Monoclinic MgAu2SiSSe3 from first principles

MgAu2SiSSe3 was built from MgCu2SiSSe3 (Cm) by replacing Cu by Au.

How was it computed?
The geometry is from r2SCAN (our DFT code, 500 eV cutoff) under symmetry constraints. Single-point runs followed with the hybrid HSE06 (VASP). Values from PBEsol (our DFT code) follow a separate relaxation.

Computing times, on virtual CPUs of a shared AMD EPYC server
Method | k-points | One run
r2SCAN (our DFT code) | 6×6×5 | 93 s on 1 CPU
PBEsol (our DFT code) | 6×6×5 | 80 s on 1 CPU
r2SCAN+D4 (VASP) | 6×6×5 | not given
SCAN+rVV10 (VASP) | 6×6×5 | not given
HSE12 (VASP) | 3×3×3 | not given
HSE06 (VASP) | 3×3×3 | not given
One run is the wall time to compute the 8-atom cell from scratch, at fixed geometry with those k-points, plus any analysis of its bands, orbitals and charges, which differs between methods.

A machine-learned potential finds that this structure, once disturbed, distorts and gains at least 24 meV per atom. The formation energy's elemental references include the S8 molecule.

Where are the atoms?
The crystal is monoclinic (Cm). Its primitive cell in extended XYZ format, in Å:
8
Lattice="4.0985 -4.0135 -0.0743 4.0985 4.0135 -0.0743 -4.1325 0 5.8622" pbc="T T T"
Mg 1.852 0 2.588
Si 5.921 0 2.703
S -0.443 0 1.681
Au 4.47 -2.47 -0.046
Au 4.47 2.47 -0.046
Se 4.149 0 1.299
Se 2.08 -2.145 4.093
Se 2.08 2.145 4.093

Mg has 1 S at 2.47 and 3 Se at 2.63 Å; Si has 1 S at 2.18 and 3 Se at 2.26 to 2.30 Å; Au has 1 S at 2.40 and 3 Se at 2.47 to 2.94 Å.

What does the calculation predict?
Property | Method and value
Band gap (eV) | r2SCAN gives 0.68, HSE06 gives 1.17, PBEsol gives 0.38
Formation energy (eV/atom) | r2SCAN gives −0.493, PBEsol gives −0.394
Volume per atom (Å³) | r2SCAN gives 23.80, PBEsol gives 23.12
Harmonic-mean electron mass (m_e) | r2SCAN gives 0.235, PBEsol gives 0.118
Harmonic-mean hole mass (m_e) | r2SCAN gives 0.50
Highest TO phonon at Γ (cm⁻¹) | r2SCAN gives 437, PBEsol gives 428

In r2SCAN the valence edge is mainly Se p and Au d.

What is known of its stability?
At 0 K, r2SCAN finds it unstable, with imaginary vibration at the zone centre (down to 35i cm⁻¹).